Relaxed structures: AlN

One point defect at a time was put into AlN: N vacancy; Al vacancy; H interstitial. The perfect cell has 36 atoms. Its lattice was held, and the atoms relaxed.

A neutral H interstitial in AlN (P63mc), 36-atom cell, spin-polarized, relaxed in r2SCAN (VASP):
37
Lattice="4.6574 -2.689 -4.9753 0 -5.3779 4.9753 -4.6574 -2.689 -4.9753" pbc="T T T"
Al 0.046 -7.149 -7.434
Al -1.526 -4.466 -7.44
Al 1.595 -4.457 -7.438
N 0.042 -7.146 -5.535
N -1.502 -4.453 -5.526
N 1.594 -4.458 -5.542
Al 0.047 -3.558 -4.959
Al 3.142 -3.558 -4.959
Al 0.04 -8.94 -4.945
Al -1.506 -6.253 -4.937
Al 1.594 -6.247 -4.946
Al -3.063 -3.556 -4.937
N 0.019 -3.574 -3.074
N 3.17 -3.574 -3.074
N 0.037 -8.942 -3.048
N -1.511 -6.25 -3.044
N 1.595 -6.244 -3.048
N -3.063 -3.561 -3.044
Al -3.063 -7.141 -2.459
Al 0.043 -7.147 -2.463
Al 3.147 -7.147 -2.463
Al -1.515 -4.46 -2.459
Al 1.594 -4.439 -2.465
Al 0.058 -1.778 -2.465
H 1.593 -2.666 -1.683
N -3.063 -7.146 -0.559
N 0.042 -7.146 -0.567
N 3.147 -7.146 -0.567
N -1.511 -4.457 -0.559
N 1.594 -4.467 -0.55
N 0.034 -1.764 -0.55
Al -1.508 -6.251 0.03
Al 1.594 -6.256 0.017
Al 0.037 -3.564 0.039
N -1.505 -6.253 1.927
N 1.595 -6.223 1.901
N 0.042 -3.561 1.931

A neutral H interstitial in AlN (P63mc), 36-atom cell, spin-polarized, relaxed in PBEsol (VASP):
37
Lattice="4.6705 -2.6965 -4.9838 0 -5.393 4.9838 -4.6705 -2.6965 -4.9838" pbc="T T T"
Al -1.533 -4.481 -7.455
Al 1.599 -4.469 -7.454
Al 0.046 -7.169 -7.448
N 1.599 -4.47 -5.553
N 0.042 -7.166 -5.543
N -1.507 -4.465 -5.535
Al 0.04 -8.965 -4.955
Al 1.599 -6.265 -4.955
Al 0.048 -3.567 -4.969
Al 3.149 -3.567 -4.969
Al -1.51 -6.27 -4.947
Al -3.072 -3.566 -4.947
N 0.036 -8.967 -3.052
N 1.599 -6.26 -3.052
N 0.018 -3.585 -3.08
N 3.179 -3.585 -3.08
N -1.515 -6.267 -3.049
N -3.072 -3.571 -3.049
Al -3.072 -7.161 -2.464
Al 0.043 -7.167 -2.47
Al 3.155 -7.167 -2.47
Al -1.519 -4.472 -2.464
Al 1.599 -4.448 -2.471
Al 0.061 -1.784 -2.471
H 1.598 -2.673 -1.655
N -3.072 -7.166 -0.56
N 0.042 -7.166 -0.569
N 3.156 -7.166 -0.569
N -1.515 -4.47 -0.56
N 1.599 -4.479 -0.551
N 0.034 -1.769 -0.551
Al -1.512 -6.269 0.029
Al 1.599 -6.275 0.015
Al 0.038 -3.573 0.037
N -1.509 -6.271 1.932
N 1.599 -6.24 1.904
N 0.043 -3.571 1.935
